Relaxed structures: SnGeSi6

Hydrostatic pressure was applied to SnGeSi6. The atoms and the lattice relaxed at each pressure.

SnGeSi6 (P-42m), at 1.5 GPa, relaxed in PBEsol (VASP):
{"group": "P-42m", "cell": {"a": 5.561, "c": 5.569}, "sites": [["Ge", "1a", 0, 0, 0], ["Si", "2f", 0, 0.5, 0.5], ["Si", "4n", 0.2408, 0.2408, 0.2649], ["Sn", "1d", 0.5, 0.5, 0]]}

SnGeSi6 (P-42m), at 3 GPa, relaxed in PBEsol (VASP):
{"group": "P-42m", "cell": {"a": 5.531, "c": 5.538}, "sites": [["Ge", "1a", 0, 0, 0], ["Si", "2f", 0, 0.5, 0.5], ["Si", "4n", 0.2406, 0.2406, 0.265], ["Sn", "1d", 0.5, 0.5, 0]]}

SnGeSi6 (P-42m), at 6 GPa, relaxed in PBEsol (VASP):
{"group": "P-42m", "cell": {"a": 5.477, "c": 5.481}, "sites": [["Ge", "1a", 0, 0, 0], ["Si", "2f", 0, 0.5, 0.5], ["Si", "4n", 0.2404, 0.2404, 0.2652], ["Sn", "1d", 0.5, 0.5, 0]]}
